Relaxed structures: CoCu

A uniaxial stress strained CoCu along [100]. Positive strain is tensile. Indices refer to the conventional cell of the ordered crystal (C2/m). On the hexagonal axes of the simpler crystal in which Co and Cu aren't told apart, [100] is of the type <10-12>. The atoms and the rest of the lattice relaxed, so that the only stress is the imposed one.

CoCu (C2/m), -1.6% uniaxial strain along [100], spin-polarized, relaxed in PBE (VASP):
{"group": "C2/m", "cell": {"a": 8.942, "b": 2.541, "c": 4.389, "beta": 113.37}, "sites": [["Co", "4i", 0.1277, 0, 0.446], ["Cu", "4i", 0.1232, 0.5, 0.9421]]}

CoCu (C2/m), -0.8% uniaxial strain along [100], spin-polarized, relaxed in PBE (VASP):
{"group": "C2/m", "cell": {"a": 9.014, "b": 2.529, "c": 4.409, "beta": 114.35}, "sites": [["Co", "4i", 0.1279, 0, 0.4512], ["Cu", "4i", 0.1234, 0.5, 0.9474]]}

CoCu (C2/m), +0.8% uniaxial strain along [100], spin-polarized, relaxed in PBE (VASP):
{"group": "C2/m", "cell": {"a": 9.159, "b": 2.509, "c": 4.436, "beta": 115.67}, "sites": [["Co", "4i", 0.1284, 0, 0.4574], ["Cu", "4i", 0.1234, 0.5, 0.9531]]}

CoCu (C2/m), +1.6% uniaxial strain along [100], spin-polarized, relaxed in PBE (VASP):
{"group": "C2/m", "cell": {"a": 9.232, "b": 2.501, "c": 4.444, "beta": 116.19}, "sites": [["Co", "4i", 0.1287, 0, 0.4593], ["Cu", "4i", 0.1233, 0.5, 0.9544]]}

CoCu (C2/m), +1.6% uniaxial strain along [100], other dimensions held, spin-polarized, relaxed in PBE (VASP):
{"group": "C2/m", "cell": {"a": 9.232, "b": 2.517, "c": 4.438, "beta": 115.44}, "sites": [["Co", "4i", 0.1289, 0, 0.4567], ["Cu", "4i", 0.1232, 0.5, 0.9517]]}
